Relaxed structures: RuCu4Al10

One point defect at a time was put into RuCu4Al10: Al vacancy (site 2 of 3); C interstitial. The perfect cell has 30 atoms. Its lattice was held, and the atoms relaxed.

RuCu4Al10 (I4/mmm), relaxed in r2SCAN:
{"group": "I4/mmm", "cell": {"a": 4.057, "c": 29.07}, "sites": [["Al", "4d", 0, 0.5, 0.25], ["Al", "8g", 0, 0.5, 0.0507], ["Al", "8g", 0, 0.5, 0.1511], ["Cu", "4e", 0, 0, 0.1025], ["Cu", "4e", 0, 0, 0.2992], ["Ru", "2b", 0, 0, 0.5]]}

RuCu4Al10 (I4/mmm), relaxed in PBEsol:
{"group": "I4/mmm", "cell": {"a": 4.053, "c": 29.006}, "sites": [["Al", "4d", 0, 0.5, 0.25], ["Al", "8g", 0, 0.5, 0.0506], ["Al", "8g", 0, 0.5, 0.151], ["Cu", "4e", 0, 0, 0.1024], ["Cu", "4e", 0, 0, 0.2993], ["Ru", "2b", 0, 0, 0.5]]}

A neutral Al vacancy (site 2 of 3) in RuCu4Al10 (I4/mmm), 30-atom cell, relaxed in r2SCAN:
29
Lattice="0 -5.738 0 5.738 0 0 0 2.869 14.5352" pbc="T T T"
Ru 0.009 -2.778 0.026
Ru 2.86 -0.091 0.026
Al 1.435 -4.304 1.398
Al 4.304 -4.304 1.435
Al 4.304 -1.435 1.521
Al 1.435 -1.435 1.577
Cu 2.866 -2.894 2.984
Cu 0.003 0.025 2.984
Al 4.304 -4.304 4.401
Al 1.435 -1.435 4.414
Al 4.304 -1.435 4.418
Cu 5.73 -2.866 5.832
Cu 2.877 -0.003 5.832
Al 1.435 -4.304 7.227
Al 4.304 -4.304 7.245
Al 1.435 -1.435 7.24
Al 4.304 -1.435 7.283
Cu 2.872 -2.863 8.689
Cu 5.735 -0.006 8.689
Al 1.435 -1.435 10.135
Al 1.435 1.435 10.114
Al 4.304 1.435 10.128
Al 4.304 -1.435 10.155
Cu 5.737 -2.855 11.555
Cu 2.87 -0.014 11.555
Al 1.435 1.435 12.991
Al 4.304 1.435 13.011
Al 1.435 -1.435 13.107
Al 4.304 -1.435 13.131

A neutral Al vacancy (site 2 of 3) in RuCu4Al10 (I4/mmm), 30-atom cell, relaxed in PBEsol:
29
Lattice="0 -5.7315 0 5.7315 0 0 0 2.8657 14.5032" pbc="T T T"
Ru 5.712 -2.832 0.028
Ru 2.885 -0.033 0.028
Al 1.433 -4.299 1.434
Al 4.299 -4.299 1.483
Al 1.433 -1.433 1.504
Al 4.299 -1.433 1.501
Cu 2.851 -2.883 2.98
Cu 0.015 0.017 2.98
Al 4.299 -4.299 4.388
Al 1.433 -1.433 4.392
Al 4.299 -1.433 4.397
Cu 5.728 -2.863 5.808
Cu 2.87 -0.002 5.808
Al 1.433 -4.299 7.195
Al 4.299 -4.299 7.228
Al 1.433 -1.433 7.226
Al 4.299 -1.433 7.257
Cu 2.868 -2.862 8.669
Cu 5.729 -0.003 8.669
Al 1.433 -1.433 10.114
Al 4.299 -1.433 10.131
Al 1.433 1.433 10.096
Al 4.299 1.433 10.111
Cu 0.006 -2.863 11.536
Cu 2.859 -0.003 11.536
Al 1.433 1.433 13.035
Al 4.299 1.433 13.01
Al 1.433 -1.433 13.069
Al 4.299 -1.433 13.054

A neutral C interstitial in RuCu4Al10 (I4/mmm), 30-atom cell, relaxed in r2SCAN (doubtful: a reported test of magnetic order or of stability may not show what is said of it):
31
Lattice="0 -5.738 0 5.738 0 0 0 2.869 14.5352" pbc="T T T"
Ru 2.869 -5.495 0.143
Ru 0 -3.027 0.108
Al 1.338 -1.298 1.198
Al 4.4 -1.298 1.198
Al 1.504 -4.076 1.748
Al 4.234 -4.076 1.748
Cu 2.869 -0.211 2.913
Cu 0 -0.113 3.008
C 2.869 -3.273 3.351
Al 1.478 -1.763 4.308
Al 4.26 -1.763 4.308
Al 1.452 -4.464 4.497
Al 4.286 -4.464 4.497
Cu 0 -3.018 5.798
Cu 2.869 -0.25 5.761
Al 1.43 -1.601 7.224
Al 4.308 -1.601 7.224
Al 1.452 1.273 7.245
Al 4.287 1.273 7.245
Cu 2.869 -3.006 8.659
Cu 0 -0.128 8.653
Al 1.449 -1.534 10.121
Al 4.289 -1.534 10.121
Al 1.422 1.342 10.133
Al 4.316 1.342 10.133
Cu 0 -2.956 11.533
Cu 2.869 -0.044 11.545
Al 1.419 -1.484 12.955
Al 4.319 -1.484 12.955
Al 1.447 1.413 13.074
Al 4.291 1.413 13.074

A neutral C interstitial in RuCu4Al10 (I4/mmm), 30-atom cell, relaxed in PBEsol (doubtful: a reported test of magnetic order or of stability may not show what is said of it):
31
Lattice="0 -5.7315 0 5.7315 0 0 0 2.8657 14.5032" pbc="T T T"
Ru 2.866 -5.506 0.149
Ru 0 -3.017 0.093
Al 1.343 -1.314 1.217
Al 4.388 -1.314 1.217
Al 1.499 -4.072 1.73
Al 4.232 -4.072 1.73
Cu 2.866 -0.195 2.909
Cu 0 -0.11 3.001
C 2.866 -3.258 3.323
Al 1.474 -1.766 4.278
Al 4.257 -1.766 4.278
Al 1.447 -4.456 4.482
Al 4.285 -4.456 4.482
Cu 2.866 -0.251 5.734
Cu 0 -3.009 5.787
Al 1.43 -1.595 7.206
Al 4.302 -1.595 7.206
Al 1.452 1.272 7.229
Al 4.28 1.272 7.229
Cu 2.866 -3 8.64
Cu 0 -0.126 8.637
Al 1.448 -1.531 10.101
Al 4.283 -1.531 10.101
Al 1.422 1.342 10.114
Al 4.31 1.342 10.114
Cu 0 -2.952 11.515
Cu 2.866 -0.044 11.524
Al 1.421 -1.483 12.943
Al 4.31 -1.483 12.943
Al 1.448 1.412 13.054
Al 4.283 1.412 13.054
